Relaxed structures: TeSe2

In TeSe2, every Te atom was replaced by Sn, W or Po. Each began in the structure of TeSe2, and the atoms and the lattice relaxed within its symmetry.

TeSe2 (C2), relaxed in r2SCAN+D3(BJ) (our DFT code):
{"group": "C2", "cell": {"a": 7.645, "b": 4.273, "c": 5.329, "beta": 91.14}, "sites": [["Se", "4c", 0.1149, 0.627, 0.6598], ["Te", "2a", 0, 0.0073, 0]]}

TeSe2 (C2), relaxed in rVV10 (our DFT code):
{"group": "C2", "cell": {"a": 7.516, "b": 4.264, "c": 5.473, "beta": 91.11}, "sites": [["Se", "4c", 0.1214, 0.621, 0.6617], ["Te", "2a", 0, 0.0194, 0]]}

TeSe2 (C2), relaxed in optB88-vdW (VASP):
{"group": "C2", "cell": {"a": 7.474, "b": 4.205, "c": 5.451, "beta": 91.33}, "sites": [["Se", "4c", 0.1219, 0.6189, 0.6624], ["Te", "2a", 0, 0.0236, 0]]}

TeSe2 (C2), relaxed in r2SCAN+rVV10 (our DFT code):
{"group": "C2", "cell": {"a": 7.596, "b": 4.259, "c": 5.345, "beta": 91.06}, "sites": [["Se", "4c", 0.1157, 0.6262, 0.6598], ["Te", "2a", 0, 0.009, 0]]}

TeSe2 (C2), relaxed in HSE06+D3(BJ) (our DFT code):
{"group": "C2", "cell": {"a": 7.29, "b": 4.148, "c": 5.296, "beta": 90.8}, "sites": [["Se", "4c", 0.1194, 0.623, 0.6593], ["Te", "2a", 0, 0.0155, 0]]}

TeSe2 (C2), relaxed in LDA (SIESTA) (doubtful: it relaxed to a cell whose proportions differ from the given one's by over 8%):
{"group": "C2", "cell": {"a": 7.017, "b": 3.967, "c": 5.454, "beta": 91.01}, "sites": [["Se", "4c", 0.1379, 0.5989, 0.666], ["Te", "2a", 0, 0.0637, 0]]}

SnSe2 (P-3m1), relaxed in optB88-vdW (VASP):
{"group": "P-3m1", "cell": {"a": 3.894, "c": 6.119}, "sites": [["Se", "2d", "1/3", "2/3", 0.2618], ["Sn", "1a", 0, 0, 0]]}

SnSe2 (P-3m1), relaxed in HSE06+D3(BJ) (our DFT code):
{"group": "P-3m1", "cell": {"a": 3.783, "c": 5.963}, "sites": [["Se", "2d", "1/3", "2/3", 0.2621], ["Sn", "1a", 0, 0, 0]]}

SnSe2 (P-3m1), relaxed in LDA (SIESTA) (doubtful: it relaxed to a cell whose proportions differ from the given one's by over 8%):
{"group": "P-3m1", "cell": {"a": 3.86, "c": 5.679}, "sites": [["Se", "2d", "1/3", "2/3", 0.2798], ["Sn", "1a", 0, 0, 0]]}

PoSe2 (C2/m), relaxed in r2SCAN+D3(BJ) (our DFT code):
{"group": "C2/m", "cell": {"a": 8.01, "b": 4.052, "c": 5.423, "beta": 92.67}, "sites": [["Po", "2b", 0, 0.5, 0], ["Se", "4i", 0.111, 0, 0.6598]]}

PoSe2 (C2/m), relaxed in rVV10 (our DFT code):
{"group": "C2/m", "cell": {"a": 7.74, "b": 4.156, "c": 5.567, "beta": 92.47}, "sites": [["Po", "2b", 0, 0.5, 0], ["Se", "4i", 0.1198, 0, 0.6637]]}

PoSe2 (C2/m), relaxed in optB88-vdW (VASP):
{"group": "C2/m", "cell": {"a": 7.696, "b": 4.115, "c": 5.539, "beta": 92.61}, "sites": [["Po", "2b", 0, 0.5, 0], ["Se", "4i", 0.12, 0, 0.6646]]}

PoSe2 (C2/m), relaxed in r2SCAN+rVV10 (our DFT code):
{"group": "C2/m", "cell": {"a": 7.939, "b": 4.054, "c": 5.44, "beta": 92.56}, "sites": [["Po", "2b", 0, 0.5, 0], ["Se", "4i", 0.1121, 0, 0.6598]]}

PoSe2 (C2/m), relaxed in HSE06+D3(BJ) (our DFT code):
{"group": "C2/m", "cell": {"a": 7.489, "b": 3.995, "c": 5.418, "beta": 91.7}, "sites": [["Po", "2b", 0, 0.5, 0], ["Se", "4i", 0.1164, 0, 0.6585]]}
